Relaxed structures: TiMoN2

Biaxial strain was applied to TiMoN2 in the (100) plane. Positive strain is tensile. Indices refer to the conventional cell of the ordered crystal (C2/m). On the hexagonal axes of the simpler crystal in which Ti and Mo aren't told apart, (100) is of the type {10-10}. The atoms and the rest of the lattice relaxed, so that the only stress is the imposed one.

TiMoN2 (C2/m), -0.8% biaxial strain in the (100) plane, relaxed in PBEsol:
{"group": "C2/m", "cell": {"a": 9.875, "b": 5.612, "c": 5.493, "beta": 90.09}, "sites": [["Mo", "2b", 0, 0.5, 0], ["Mo", "2d", 0, 0.5, 0.5], ["Mo", "4f", 0.25, 0.25, 0.5], ["N", "4i", 0.1658, 0, 0.7574], ["N", "4i", 0.1667, 0.5, 0.7556], ["N", "8j", 0.0843, 0.2478, 0.247], ["Ti", "2a", 0, 0, 0], ["Ti", "2c", 0, 0, 0.5], ["Ti", "4e", 0.25, 0.25, 0]]}

TiMoN2 (C2/m), +0.8% biaxial strain in the (100) plane, relaxed in PBEsol:
{"group": "C2/m", "cell": {"a": 9.754, "b": 5.703, "c": 5.581, "beta": 90.05}, "sites": [["Mo", "2b", 0, 0.5, 0], ["Mo", "2d", 0, 0.5, 0.5], ["Mo", "4f", 0.25, 0.25, 0.5], ["N", "4i", 0.1676, 0, 0.2429], ["N", "4i", 0.1682, 0.5, 0.2451], ["N", "8j", 0.0826, 0.2485, 0.7529], ["Ti", "2a", 0, 0, 0], ["Ti", "2c", 0, 0, 0.5], ["Ti", "4e", 0.25, 0.25, 0]]}

TiMoN2 (C2/m), +1.6% biaxial strain in the (100) plane, relaxed in PBEsol:
{"group": "C2/m", "cell": {"a": 9.701, "b": 5.748, "c": 5.626, "beta": 90.11}, "sites": [["Mo", "2b", 0, 0.5, 0], ["Mo", "2d", 0, 0.5, 0.5], ["Mo", "4f", 0.25, 0.25, 0.5], ["N", "4i", 0.1683, 0, 0.2432], ["N", "4i", 0.1688, 0.5, 0.2455], ["N", "8j", 0.0819, 0.2489, 0.7528], ["Ti", "2a", 0, 0, 0], ["Ti", "2c", 0, 0, 0.5], ["Ti", "4e", 0.25, 0.25, 0]]}

TiMoN2 (C2/m), +1.6% biaxial strain in the (100) plane, other dimensions held, relaxed in PBEsol:
{"group": "C2/m", "cell": {"a": 9.812, "b": 5.748, "c": 5.626, "beta": 90.01}, "sites": [["Mo", "2b", 0, 0.5, 0], ["Mo", "2d", 0, 0.5, 0.5], ["Mo", "4e", 0.25, 0.25, 0], ["N", "4i", 0.1678, 0, 0.2569], ["N", "4i", 0.1682, 0.5, 0.2547], ["N", "8j", 0.0826, 0.2489, 0.7472], ["Ti", "2a", 0, 0, 0], ["Ti", "2c", 0, 0, 0.5], ["Ti", "4f", 0.25, 0.25, 0.5]]}
